Relaxed structures: CaS

In CaS at 0.5 GPa, every S atom was replaced by O, Se or Te. Each began in the structure of CaS, and the atoms and the lattice relaxed at 0.5 GPa within its symmetry.

CaS (Fm-3m), at 0.5 GPa, relaxed in PBE:
{"group": "Fm-3m", "cell": {"a": 5.695}, "sites": [["Ca", "4a", 0, 0, 0], ["S", "4b", 0, 0, 0.5]]}

CaO (Fm-3m), at 0.5 GPa, relaxed in PBE:
{"group": "Fm-3m", "cell": {"a": 4.823}, "sites": [["Ca", "4a", 0, 0, 0], ["O", "4b", 0, 0, 0.5]]}

CaSe (Fm-3m), at 0.5 GPa, relaxed in PBE:
{"group": "Fm-3m", "cell": {"a": 5.938}, "sites": [["Ca", "4a", 0, 0, 0], ["Se", "4b", 0, 0, 0.5]]}

CaTe (Fm-3m), at 0.5 GPa, relaxed in PBE:
{"group": "Fm-3m", "cell": {"a": 6.365}, "sites": [["Ca", "4a", 0, 0, 0], ["Te", "4b", 0, 0, 0.5]]}
